Computed properties of Sn3Ge3As8 (R3)

Sn3Ge3As8 was modelled from Hf3Ge3N8 (R3; itself made from Ge3N4 by substitution) by replacing Hf by Sn, then replacing N by As.

Our DFT code relaxed the cell in PBE, with our DFT code's soft PAW datasets, plane waves to 420 eV, Gaussian smearing of 0.02 eV. That geometry also served for the hybrid HSE06 (VASP). A copy was also relaxed with the machine-learned potential SevenNet-l3i5 and r2SCAN (our DFT code).

Computing times, on virtual CPUs of a shared Intel Xeon (Granite Rapids) server
Method | k-points | One run
PBE (our DFT code) | 4×4×4 | 2.5 min on 1 CPU
r2SCAN (our DFT code) | 4×4×4 | 89 s on 1 CPU
HSE06 (VASP) | 2×2×2 | not given
SevenNet-l3i5 | n/a | under 1 s on 1 CPU
One run is the wall time to compute the 14-atom cell from scratch, at fixed geometry with those k-points, plus any analysis of its bands, orbitals and charges, which differs between methods.

The HSE06 k-mesh misses a band edge, which was reached by a step of 0.23 eV along the PBE bands.

The crystal is trigonal, R3 (No. 146, hexagonal axes), with a = 12.696 Å, c = 7.854 Å. Its sites are As 9b (0.3164, 0.1379, 0.154), 9b (0.5149, 0.0131, 0.030), 3a (0, 0, 0.480), 3a (0, 0, 0.958); Ge 9b (0.0383, 0.2051, 0.588); Sn 9b (0.1606, 0.2170, 0.081). Sn has 4 As at 2.66 to 2.69 Å; Ge has 4 As at 2.49 to 2.54 Å.

At 0 K, PBE finds no imaginary vibration at the zone centre. In PBE it is unstable against its elements.

Band gap (eV): PBE gives 0.04, HSE06 gives 0.34
Formation energy (eV/atom): PBE gives 0.145, SevenNet-l3i5 gives 0.134, r2SCAN gives 0.133
Volume per atom (Å³): PBE gives 26.10, SevenNet-l3i5 gives 26.60, r2SCAN gives 25.41
Bulk modulus (GPa): PBE gives 35, SevenNet-l3i5 gives 26
Shear modulus (GPa): PBE gives 15, SevenNet-l3i5 gives 6
Highest TO phonon at Γ (cm⁻¹): PBE gives 243, SevenNet-l3i5 gives 217

The PBE gap is so narrow that the bands may be crossed or inverted. RevPBE+D3(BJ) in the program VASP has no result, as its relaxation didn't settle in 14 steps.